Relaxed structures: InAl2N3

One point defect at a time was put into InAl2N3: In vacancy (site 1 of 2); In vacancy (site 2 of 2); O interstitial. The perfect cell has 36 atoms. Its lattice was held, and the atoms relaxed.

A neutral In vacancy (site 1 of 2) in InAl2N3 (P3m1), 36-atom cell, spin-polarized, relaxed in PBEsol (VASP):
{"group": "P31m", "cell": {"a": 5.619, "c": 15.881}, "sites": [["Al", "1a", 0, 0, 0.1598], ["Al", "1a", 0, 0, 0.8529], ["Al", "2b", "1/3", "2/3", 0.1598], ["Al", "2b", "1/3", "2/3", 0.8533], ["Al", "3c", 0, 0.6667, 0.0065], ["Al", "3c", 0, 0.6684, 0.3132], ["In", "2b", "1/3", "2/3", 0.4939], ["In", "3c", 0, 0.6759, 0.6812], ["N", "1a", 0, 0, 0.2792], ["N", "1a", 0, 0, 0.6206], ["N", "1a", 0, 0, 0.9724], ["N", "2b", "1/3", "2/3", 0.2789], ["N", "2b", "1/3", "2/3", 0.6271], ["N", "2b", "1/3", "2/3", 0.9728], ["N", "3c", 0, 0.6561, 0.4313], ["N", "3c", 0, 0.6655, 0.8201], ["N", "3c", 0, 0.6669, 0.1258]]}

A neutral In vacancy (site 2 of 2) in InAl2N3 (P3m1), 36-atom cell, spin-polarized, relaxed in PBEsol (VASP):
{"group": "P31m", "cell": {"a": 5.619, "c": 15.881}, "sites": [["Al", "1a", 0, 0, 0.003], ["Al", "1a", 0, 0, 0.3124], ["Al", "2b", "1/3", "2/3", 0.0068], ["Al", "2b", "1/3", "2/3", 0.3128], ["Al", "3c", 0, 0.3315, 0.8526], ["Al", "3c", 0, 0.3323, 0.1591], ["In", "2b", "1/3", "2/3", 0.6825], ["In", "3c", 0, 0.331, 0.491], ["N", "1a", 0, 0, 0.1245], ["N", "1a", 0, 0, 0.4314], ["N", "1a", 0, 0, 0.8322], ["N", "2b", "1/3", "2/3", 0.1265], ["N", "2b", "1/3", "2/3", 0.4325], ["N", "2b", "1/3", "2/3", 0.8187], ["N", "3c", 0, 0.3265, 0.6235], ["N", "3c", 0, 0.3332, 0.2792], ["N", "3c", 0, 0.3376, 0.9733]]}

A neutral O interstitial in InAl2N3 (P3m1), 36-atom cell, relaxed in PBEsol (VASP):
37
Lattice="-4.8665 2.8097 0 0 5.6193 0 0 0 -15.8806" pbc="T T T"
Al -3.33 3.668 -15.709
Al -0.11 3.684 -15.713
Al -1.718 6.491 -15.749
N -1.693 6.495 -13.863
N -3.313 3.678 -13.832
N -0.08 3.69 -13.835
Al -1.691 2.742 -13.281
Al -3.31 5.562 -13.3
Al -0.075 5.563 -13.282
N -1.668 2.752 -11.401
N -3.284 5.573 -11.422
N -0.051 5.573 -11.399
Al -3.284 3.708 -10.864
Al -0.036 3.69 -10.866
Al -1.673 6.504 -10.836
N -3.25 3.739 -9.001
N -4.86 6.499 -9.006
N -1.651 6.516 -8.959
In -4.859 8.379 -8.156
In -1.635 2.795 -8.125
In -3.268 5.581 -8.051
N -4.698 2.759 -6.037
N -1.522 2.876 -5.999
N -3.173 5.627 -5.903
In -1.455 0.953 -5.257
In -3.155 3.738 -5.047
In -4.789 6.575 -4.999
N -1.068 1.148 -3.117
N -3.272 3.77 -2.871
N -0.175 3.789 -2.838
O -2.548 6.767 -2.84
Al -1.713 2.83 -2.329
Al -4.784 8.359 -2.291
Al -3.617 5.488 -2.234
N -1.716 2.737 -0.427
N -3.368 5.533 -0.375
N -0.084 5.556 -0.409
